Relaxed structures: Hf2TiS3Se3

Biaxial strain was applied to Hf2TiS3Se3 in the (0001) plane. Positive strain is tensile. The atoms and the rest of the lattice relaxed, so that the only stress is the imposed one.

Hf2TiS3Se3 (P3m1), relaxed in PBE+D3(BJ) (VASP):
{"group": "P3m1", "cell": {"a": 3.591, "c": 17.511}, "sites": [["Hf", "1a", 0, 0, 0.0053], ["Hf", "1a", 0, 0, 0.3307], ["S", "1b", "1/3", "2/3", 0.2489], ["S", "1b", "1/3", "2/3", 0.5858], ["S", "1c", "2/3", "1/3", 0.0872], ["Se", "1b", "1/3", "2/3", 0.9106], ["Se", "1c", "2/3", "1/3", 0.4254], ["Se", "1c", "2/3", "1/3", 0.7476], ["Ti", "1a", 0, 0, 0.6585]]}

Hf2TiS3Se3 (P3m1), -2.4% biaxial strain in the (0001) plane, relaxed in PBE+D3(BJ) (VASP):
{"group": "P3m1", "cell": {"a": 3.505, "c": 17.695}, "sites": [["Hf", "1a", 0, 0, 0.0059], ["Hf", "1a", 0, 0, 0.3304], ["S", "1b", "1/3", "2/3", 0.2472], ["S", "1b", "1/3", "2/3", 0.5839], ["S", "1c", "2/3", "1/3", 0.0892], ["Se", "1b", "1/3", "2/3", 0.91], ["Se", "1c", "2/3", "1/3", 0.4263], ["Se", "1c", "2/3", "1/3", 0.7486], ["Ti", "1a", 0, 0, 0.6585]]}

Hf2TiS3Se3 (P3m1), -1.2% biaxial strain in the (0001) plane, relaxed in PBE+D3(BJ) (VASP):
{"group": "P3m1", "cell": {"a": 3.548, "c": 17.605}, "sites": [["Hf", "1a", 0, 0, 0.0056], ["Hf", "1a", 0, 0, 0.3306], ["S", "1b", "1/3", "2/3", 0.2481], ["S", "1b", "1/3", "2/3", 0.5847], ["S", "1c", "2/3", "1/3", 0.0882], ["Se", "1b", "1/3", "2/3", 0.9103], ["Se", "1c", "2/3", "1/3", 0.4259], ["Se", "1c", "2/3", "1/3", 0.7481], ["Ti", "1a", 0, 0, 0.6584]]}

Hf2TiS3Se3 (P3m1), +1.2% biaxial strain in the (0001) plane, relaxed in PBE+D3(BJ) (VASP):
{"group": "P3m1", "cell": {"a": 3.635, "c": 17.423}, "sites": [["Hf", "1a", 0, 0, 0.0052], ["Hf", "1a", 0, 0, 0.3307], ["S", "1b", "1/3", "2/3", 0.2497], ["S", "1b", "1/3", "2/3", 0.5867], ["S", "1c", "2/3", "1/3", 0.0863], ["Se", "1b", "1/3", "2/3", 0.911], ["Se", "1c", "2/3", "1/3", 0.4249], ["Se", "1c", "2/3", "1/3", 0.7471], ["Ti", "1a", 0, 0, 0.6585]]}

Hf2TiS3Se3 (P3m1), +2.4% biaxial strain in the (0001) plane, relaxed in PBE+D3(BJ) (VASP):
{"group": "P3m1", "cell": {"a": 3.678, "c": 17.327}, "sites": [["Hf", "1a", 0, 0, 0.0051], ["Hf", "1a", 0, 0, 0.3307], ["S", "1b", "1/3", "2/3", 0.2505], ["S", "1b", "1/3", "2/3", 0.5876], ["S", "1c", "2/3", "1/3", 0.0854], ["Se", "1b", "1/3", "2/3", 0.9113], ["Se", "1c", "2/3", "1/3", 0.4244], ["Se", "1c", "2/3", "1/3", 0.7466], ["Ti", "1a", 0, 0, 0.6584]]}

Hf2TiS3Se3 (P3m1), +2.4% biaxial strain in the (0001) plane, other dimensions held, relaxed in PBE+D3(BJ) (VASP):
{"group": "P3m1", "cell": {"a": 3.678, "c": 17.516}, "sites": [["Hf", "1a", 0, 0, 0.005], ["Hf", "1a", 0, 0, 0.3308], ["S", "1b", "1/3", "2/3", 0.2513], ["S", "1b", "1/3", "2/3", 0.5882], ["S", "1c", "2/3", "1/3", 0.0846], ["Se", "1b", "1/3", "2/3", 0.9122], ["Se", "1c", "2/3", "1/3", 0.4237], ["Se", "1c", "2/3", "1/3", 0.7459], ["Ti", "1a", 0, 0, 0.6584]]}
